Relaxed structures: TiGaF5

One point defect at a time was put into TiGaF5: F vacancy (site 3 of 3); Ga-on-Ti antisite; Ga vacancy. The perfect cell has 28 atoms. Its lattice was held, and the atoms relaxed.

A neutral F vacancy (site 3 of 3) in TiGaF5 (C2/c), 28-atom cell, spin-polarized, relaxed in PBEsol:
27
Lattice="0 -7.4606 0 1.8648 3.7303 7.3566 -8.4564 0 -0.4607" pbc="T T T"
F -6.748 -0.343 -0.198
F -8.315 -5.704 0.04
F -4.291 -1.848 0.163
Ga -5.351 -0.295 1.562
F -4.39 -4.073 1.672
F -0.521 -0.493 1.803
Ga -0.004 -4.067 1.967
F -6.082 -2.212 2.559
F -3.028 -0.203 2.638
F -6.73 -4.724 2.663
Ti -5.285 -3.702 3.367
F -0.762 1.571 3.436
Ti -1.468 -0.103 3.471
F -3.835 -2.752 3.924
F -0.694 -1.526 4.234
F -4.664 2.22 4.194
F -6.28 -3.289 4.986
Ga -5.714 0.35 5.201
F -2.315 0.323 5.17
Ga -1.91 -3.542 5.613
F -2.564 -1.834 6.799
F 1.667 1.88 6.775
F -4.301 0.183 6.904
F -0.021 -3.473 6.962
F -0.622 -0.059 7.146
Ti -2.401 0.038 7.121
Ti 1.764 3.695 7.301

A neutral Ga-on-Ti antisite in TiGaF5 (C2/c), 28-atom cell, spin-polarized, relaxed in PBEsol:
28
Lattice="0 -7.4606 0 1.8648 3.7303 7.3566 -8.4564 0 -0.4607" pbc="T T T"
Ga -8.359 -7.407 -0.39
F -6.62 -0.434 -0.033
F -8.125 -5.661 0.202
F -4.333 -1.97 0.222
F -2.876 -4.15 0.414
Ga -4.988 -0.117 1.263
F -5.35 -4.141 1.385
Ga -0.58 -4.084 1.775
F -0.313 -0.534 1.954
F -5.816 -1.902 2.797
F -7.31 -4.139 3.041
F -1.209 -5.772 3.137
F -2.645 -0.539 3.207
Ti -5.568 -3.609 3.32
F -3.789 -3.544 3.413
Ti -0.995 -0.076 3.652
F -5.31 1.932 3.916
F -0.595 -1.731 4.387
F 0.737 0.486 4.401
F -5.912 -3.175 5.117
Ga -6.049 0.656 5.12
F -1.73 0.466 5.413
Ga -1.345 -3.574 5.473
F -4.301 0.429 6.219
F -2.824 -1.751 6.481
F 1.674 1.951 6.775
F 0.195 -3.378 6.997
Ti -2.609 -0.031 7.063

A neutral Ga vacancy in TiGaF5 (C2/c), 28-atom cell, spin-polarized, relaxed in PBEsol:
27
Lattice="0 -7.4606 0 1.8648 3.7303 7.3566 -8.4564 0 -0.4607" pbc="T T T"
Ti -8.294 -7.36 -0.412
F -8.102 -5.629 0.012
F -2.748 -4.22 0.142
F -4.226 -2.012 0.134
F -5.075 -4.102 1.454
F 0.102 -0.409 1.913
Ga -0.743 -3.898 2.094
F -7.273 -4.18 2.756
F -5.847 -1.896 2.829
F -2.399 -0.562 2.845
F -1.075 -5.779 3.068
Ti -5.602 -3.578 3.256
Ti -0.879 -0.119 3.609
F -3.865 -3.425 3.736
F -5.345 1.985 3.948
F -0.489 -1.785 4.139
F 0.746 0.5 4.53
F -6.269 -3.212 5.035
Ga -5.988 0.64 5.122
F -1.821 0.334 5.24
Ga -2.481 -3.816 5.924
F -4.245 0.485 6.214
F -6.653 1.895 6.408
F -3.01 -1.753 6.569
F -4.627 3.442 6.848
Ti -2.532 -0.017 7.023
F 0.253 -3.582 7.251
